Relaxed structures: BaHfWN4

Films of BaHfWN4 were cut with (100) or (110) faces. Each has the bulk's composition, and bare surfaces. Indices refer to the conventional cell of the ordered crystal (P21/m). The in-plane lattice was held at the bulk's, and all atoms relaxed.

The (100) surface of BaHfWN4 (P21/m), 10.8 Å film, relaxed in HSE06 (VASP):
28
Lattice="5.8778 0 0 0 7.3709 0 0 0 23.3902" pbc="T T F"
N 0.059 2.592 6.62
N 2.88 2.592 6.62
Hf 1.469 1.47 7.407
W 4.408 2.664 7.674
Ba 1.469 4.72 7.733
N 4.408 1.338 8.923
N 4.408 4.102 8.852
N 1.469 7.189 8.974
N 1.469 2.596 9.151
Ba 4.408 6.433 10.15
W 1.469 1.175 10.259
Hf 4.408 2.645 10.641
N 0.048 1.372 11.472
N 2.89 1.372 11.472
N 2.987 4.148 11.918
N 5.829 4.148 11.918
Hf 1.469 2.874 12.749
W 4.408 4.345 13.131
Ba 1.469 6.458 13.24
N 4.408 2.924 14.239
N 4.408 5.702 14.416
N 1.469 1.418 14.538
N 1.469 4.182 14.467
Ba 4.408 0.8 15.657
W 1.469 2.855 15.717
Hf 4.408 4.05 15.983
N 2.997 2.928 16.77
N 5.819 2.928 16.77

The (100) surface of BaHfWN4 (P21/m), 10.8 Å film, relaxed in PBEsol (GPAW):
28
Lattice="5.7963 0 0 0 7.3509 0 0 0 23.3902" pbc="T T F"
N 0.064 2.588 6.599
N 2.834 2.588 6.599
Hf 1.449 1.431 7.417
W 4.347 2.656 7.667
Ba 1.449 4.705 7.734
N 4.347 4.108 8.839
N 4.347 1.316 8.911
N 1.449 7.142 9.011
N 1.449 2.592 9.159
Ba 4.347 6.418 10.182
W 1.449 1.168 10.276
Hf 4.347 2.668 10.633
N 0.037 1.363 11.503
N 2.861 1.363 11.503
N 2.935 4.142 11.888
N 5.759 4.142 11.888
Hf 1.449 2.837 12.757
W 4.347 4.337 13.114
Ba 1.449 6.438 13.209
N 4.347 2.913 14.232
N 4.347 5.714 14.379
N 1.449 4.189 14.479
N 1.449 1.397 14.552
Ba 4.347 0.8 15.656
W 1.449 2.849 15.723
Hf 4.347 4.074 15.973
N 2.962 2.917 16.791
N 5.732 2.917 16.791

The (100) surface of BaHfWN4 (P21/m), 10.8 Å film, relaxed in r2SCAN (VASP):
28
Lattice="5.8752 0 0 0 7.3983 0 0 0 23.3902" pbc="T T F"
N 0.061 2.571 6.601
N 2.877 2.571 6.601
Hf 1.469 1.45 7.403
W 4.406 2.653 7.661
Ba 1.469 4.727 7.729
N 4.406 4.107 8.837
N 4.406 1.327 8.928
N 1.469 7.197 8.983
N 1.469 2.592 9.144
Ba 4.406 6.437 10.153
W 1.469 1.171 10.269
Hf 4.406 2.646 10.641
N 0.044 1.377 11.489
N 2.894 1.377 11.489
N 2.982 4.163 11.901
N 5.831 4.163 11.901
Hf 1.469 2.895 12.749
W 4.406 4.37 13.121
Ba 1.469 6.502 13.237
N 4.406 2.948 14.246
N 4.406 5.742 14.407
N 1.469 4.213 14.462
N 1.469 1.433 14.553
Ba 4.406 0.813 15.661
W 1.469 2.887 15.729
Hf 4.406 4.091 15.987
N 2.998 2.97 16.789
N 5.815 2.97 16.789

The (110) surface of BaHfWN4 (P21/m), 7.9 Å film, relaxed in HSE06 (VASP):
28
Lattice="7.3708 0.007 0 -1.8324 7.9994 0 0 0 20.7168" pbc="T T F"
N 6.868 1.536 6.566
Ba 1.96 2.807 7.203
Hf -1.68 7.645 7.173
N -0.997 5.72 7.516
N 1.752 0.185 8.167
W 6.07 1.876 8.197
N 4.392 2.536 8.236
N 6.379 0.073 8.841
W 0.251 6.193 8.808
N 1.707 5.039 8.865
N 0.006 2.644 9.342
Ba 4.432 4.851 9.434
Hf 0.872 0.8 10.082
N -0.623 5.37 10.263
N 0.635 7.455 10.454
Hf 0.972 4.026 10.635
Ba 2.951 7.982 11.283
N 1.839 2.183 11.375
N 2.837 4.76 11.875
W -0.239 6.633 11.908
N -1.695 7.787 11.852
N 4.823 2.297 12.481
W 3.146 2.957 12.52
N 0.093 4.642 12.55
N 1.009 7.105 13.2
Ba -0.115 2.019 13.514
Hf 1.692 5.181 13.544
N 2.347 3.297 14.151

The (110) surface of BaHfWN4 (P21/m), 7.9 Å film, relaxed in PBEsol (GPAW):
28
Lattice="7.3509 0.0069 0 -1.8276 7.9313 0 0 0 20.7168" pbc="T T F"
N 6.81 1.52 6.558
Ba 1.908 2.798 7.204
Hf -1.697 7.554 7.151
N -1.011 5.624 7.519
N 1.747 0.177 8.151
W 6.024 1.847 8.202
N 4.331 2.48 8.259
N 6.345 0.041 8.842
W 0.242 6.13 8.805
N 1.711 4.982 8.865
N -0.023 2.634 9.341
Ba 4.413 4.797 9.441
Hf 0.854 0.793 10.067
N -0.627 5.323 10.277
N 0.639 7.394 10.44
Hf 0.986 3.993 10.65
Ba 2.95 7.927 11.276
N 1.863 2.151 11.376
N 2.846 4.751 11.875
W -0.23 6.587 11.912
N -1.699 7.735 11.852
N 4.859 2.312 12.458
W 3.166 2.945 12.514
N 0.092 4.608 12.566
N 1.023 7.093 13.198
Ba -0.069 1.988 13.513
Hf 1.709 5.162 13.566
N 2.38 3.272 14.159

The (110) surface of BaHfWN4 (P21/m), 7.9 Å film, relaxed in r2SCAN (VASP):
28
Lattice="7.3983 -0.0076 0 -1.855 7.9982 0 0 0 20.7168" pbc="T T F"
N 6.879 1.511 6.555
Ba 1.952 2.812 7.186
Hf -1.709 7.63 7.16
N -1.012 5.702 7.498
N 1.751 0.186 8.156
W 6.076 1.846 8.198
N 4.383 2.495 8.251
N 6.399 0.032 8.835
W 0.24 6.187 8.799
N 1.707 5.029 8.869
N -0.014 2.638 9.351
Ba 4.434 4.827 9.451
Hf 0.879 0.801 10.08
N -0.636 5.362 10.264
N 0.623 7.456 10.453
Hf 0.963 4.019 10.636
Ba 2.951 7.983 11.266
N 1.856 2.182 11.365
N -1.721 7.789 11.848
N 2.841 4.78 11.882
W -0.253 6.631 11.917
N 4.857 2.317 12.465
W 3.164 2.966 12.519
N 0.091 4.634 12.561
N 0.999 7.116 13.218
Ba -0.11 2.008 13.53
Hf 1.696 5.188 13.557
N 2.361 3.301 14.162
